NaFeTi2O6 (P4mm)

The starting structure is that of NaBiTi2O6 (Cmm2), with Bi replaced by Fe.

Method
VASP relaxed the atoms and the lattice in PBE+U, with PBE PAW potentials (O, Na_pv, Ti_pv, Fe_pv), a 520 eV cutoff, Gaussian smearing of 0.05 eV, U = 5.3 eV on Fe d and 4×4×4 k-points along the computed cell's own vectors. r2SCAN was run once at that geometry, with no U, from the same starting spins. The spins are collinear and spin–orbit coupling is left out, so no moment has an orbital part. An atom's moment is the part within a sphere round it, so the atoms' moments needn't add up to the cell's. In a test, such moments on V to Ni lay typically 0.2 to 0.4 μB from measured ordered moments. In a test, a search of spin orders like the one below ended with antiparallel spins for three in four known antiferromagnets, and with parallel ones for seven in eight ferromagnets.

Computing times, on virtual CPUs of a shared Intel Xeon server
Method | k-points | Work | Runs | Total CPU time
PBE+U (VASP) | 4×4×4 | 1 cell of 20 atoms, relaxed | 9 | 1.7 h
r2SCAN (VASP) | 4×4×4 | 1 cell of 20 atoms, fixed geometry | 1 | 52 min
A total includes any relaxation, mostly from another method's geometry, and further runs for band edges, spin states, other properties or references, whose cells and meshes can differ.

A machine-learned potential finds that the relaxed structure, once disturbed, distorts and gains about 78 meV per atom or more. The PBE+U formation energy is against the pure elements, each relaxed by the same method but with no U on Fe. It includes the fitted corrections of Wang et al. (2021) that the Materials Project uses: −0.687 eV for each O and −2.256 eV for each Fe. In a test on known compounds, such values lay typically 0.05 eV per atom from measured enthalpies, and over 0.18 in one case of ten. It doesn't show whether the crystal is stable against other compounds.

Results
Net spin moment of the 20-atom cell: PBE+U gives 0.00 μB, r2SCAN gives 0.00 μB
Formation energy: PBE+U gives −2.684 eV/atom
Volume: PBE+U gives 13.30 Å³ per atom

In PBE+U the state given has antiparallel spins that cancel, and a gap at the computed k-points. Its spins started with sizes of 5 μB on Fe. The cell was doubled to hold this order. The crystal was first relaxed from a start with parallel spins, and two other patterns of signs were then tried at that geometry. The lower lay 19 meV per atom of Fe below the first state, so it was relaxed in its turn and is the one given. The first had parallel spins, with a net moment of 10.00 μB for this cell. An order that wasn't tried may lie lower. The relaxation kept the symmetry of the atoms and their starting spins. Any distortions of under 0.02 Å were then averaged out. The crystal started in the space group Cmm2 and ended in P4mm. That change may belong to this one state at 0 K, and need not be seen in a sample.

Structure
The crystal is tetragonal (P4mm). Its 20-atom cell in JSON:
{"lattice_angstrom": [[3.7989, -3.7989, 4.6087], [3.7989, -3.7989, -4.6087], [3.7989, 3.7989, -4.6087]], "species": ["O", "O", "O", "O", "O", "O", "O", "O", "O", "O", "O", "O", "Na", "Na", "Ti", "Ti", "Ti", "Ti", "Fe", "Fe"], "fractional": [[0.5495, 0.4505, 0.5], [0.5495, 0.9505, 0.0], [0.7876, 0.9537, 0.7413], [0.3049, 0.9537, 0.2587], [0.5463, 0.7124, 0.7413], [0.5463, 0.1951, 0.2587], [0.0495, 0.9505, 0.5], [0.0495, 0.4505, 0.0], [0.2876, 0.4537, 0.7413], [0.8049, 0.4537, 0.2587], [0.0463, 0.2124, 0.7413], [0.0463, 0.6951, 0.2587], [0.214, 0.786, 0.0], [0.714, 0.286, 0.0], [0.7353, 0.2647, 0.5], [0.7353, 0.7647, 0.0], [0.2353, 0.7647, 0.5], [0.2353, 0.2647, 0.0], [0.6212, 0.8788, 0.5], [0.1212, 0.3788, 0.5]]}

Spin moments in μB, in the same order of atoms:
PBE+U: 0.00 0.00 0.13 0.13 0.13 0.13 0.00 0.00 −0.13 −0.13 −0.13 −0.13 0.00 0.00 0.00 0.00 0.00 0.00 4.19 −4.19
r2SCAN: 0.00 0.00 0.16 0.16 0.16 0.16 0.00 0.00 −0.16 −0.16 −0.16 −0.16 0.00 0.00 0.00 0.00 0.00 0.00 4.01 −4.01